Monoclinic Au6As3Te2Se from first principles

This crystal was modelled from Au2SbTe (R3m) by replacing 33.3% of the Te by Se in an ordered pattern, then replacing Sb by As. Relaxed with PBEsol (GPAW) in place of PBEsol (our DFT code), this cell has proportions that differ by 3%, so its geometry is uncertain.

PBEsol: plane-wave DFT (our DFT code), gave the structure
r2SCAN: meta-GGA DFT (our DFT code), relaxed for itself

Computing times, on virtual CPUs of a shared AMD EPYC server
Method | k-points | One run
PBEsol (our DFT code) | 5×5×5 | 2.3 min on 1 CPU
r2SCAN (our DFT code) | 5×5×5 | 1.9 min on 1 CPU
One run is the wall time to compute the 12-atom cell from scratch, at fixed geometry with those k-points, plus any analysis of its bands, orbitals and charges, which differs between methods.

PBEsol: This metal's phonons change too much with the k-mesh or smearing to give. The density of states is a broadened average over interpolated bands, and can be 20% or more from the value at the Fermi level itself.

Property | PBEsol | r2SCAN
Formation energy (eV/atom) | 0.036 | 0.052
Volume per atom (Å³) | 20.95 | 22.87
Bulk modulus (GPa) | n/a | 27
Density of states within 0.4 eV of E_F (states/eV per atom) | 0.44 | 0.35
Shear modulus (GPa) | n/a | 16
Debye temperature from elasticity (K) | n/a | 145

It has no band gap in PBEsol. N12 in the program VASP has no result, as it relaxes the parent to another structure. The hybrid HSE06 in our DFT code has no result, as it relaxes the parent to another structure.

At 0 K, PBEsol finds almost no stiffness against one strain. In PBEsol it is unstable against its elements.

The crystal is monoclinic (Cm). Its primitive cell in extended XYZ format, in Å:
12
Lattice="0 2.4059 -6.1339 0 -7.1543 0.03 -5.7373 -3.5772 0.015" pbc="T T T"
As -3.825 -2.143 -3.596
As -5.671 -5.712 -3.396
As -1.978 -5.712 -3.396
Se -3.825 -5.015 -1.477
Te -0.012 -5 -1.409
Te -1.9 -1.422 -1.424
Au -5.696 -1.281 -6.117
Au -1.953 -1.281 -6.117
Au -3.825 -7.138 -0.01
Au -0.034 0.068 -4.609
Au -1.878 -3.509 -4.594
Au -3.825 -7.023 -4.645